Relaxed structures: NiH

In NiH, every Ni atom was replaced by Na, V or Pt. Each began in the structure of NiH, and the atoms and the lattice relaxed within its symmetry.

NiH (Fm-3m), relaxed in revPBE (GPAW):
{"group": "Fm-3m", "cell": {"a": 3.742}, "sites": [["H", "4b", 0, 0, 0.5], ["Ni", "4a", 0, 0, 0]]}

NiH (Fm-3m), relaxed in AM05 (SIESTA):
{"group": "Fm-3m", "cell": {"a": 3.665}, "sites": [["H", "4b", 0, 0, 0.5], ["Ni", "4a", 0, 0, 0]]}

NaH (Fm-3m), relaxed in revPBE (GPAW):
{"group": "Fm-3m", "cell": {"a": 4.915}, "sites": [["H", "4b", 0, 0, 0.5], ["Na", "4a", 0, 0, 0]]}

VH (Fm-3m), unstable to distortion according to a learned potential, relaxed in revPBE (GPAW):
{"group": "Fm-3m", "cell": {"a": 3.97}, "sites": [["H", "4b", 0, 0, 0.5], ["V", "4a", 0, 0, 0]]}

VH (Fm-3m), unstable to distortion according to a learned potential, relaxed in r2SCAN (GPAW):
{"group": "Fm-3m", "cell": {"a": 3.94}, "sites": [["H", "4b", 0, 0, 0.5], ["V", "4a", 0, 0, 0]]}

PtH (Fm-3m), unstable to distortion according to a learned potential, relaxed in PBEsol (VASP):
{"group": "Fm-3m", "cell": {"a": 4.146}, "sites": [["H", "4b", 0, 0, 0.5], ["Pt", "4a", 0, 0, 0]]}

PtH (Fm-3m), unstable to distortion according to a learned potential, relaxed in revPBE (GPAW):
{"group": "Fm-3m", "cell": {"a": 4.213}, "sites": [["H", "4b", 0, 0, 0.5], ["Pt", "4a", 0, 0, 0]]}

PtH (Fm-3m), unstable to distortion according to a learned potential, relaxed in AM05 (SIESTA):
{"group": "Fm-3m", "cell": {"a": 4.139}, "sites": [["H", "4b", 0, 0, 0.5], ["Pt", "4a", 0, 0, 0]]}

VH (Fm-3m), held on the lattice of NiH, relaxed in PBEsol (VASP):
{"group": "Fm-3m", "cell": {"a": 3.67}, "sites": [["H", "4b", 0, 0, 0.5], ["V", "4a", 0, 0, 0]]}

VH (Fm-3m), held on the lattice of NiH, relaxed in revPBE (GPAW):
{"group": "Fm-3m", "cell": {"a": 3.742}, "sites": [["H", "4b", 0, 0, 0.5], ["V", "4a", 0, 0, 0]]}
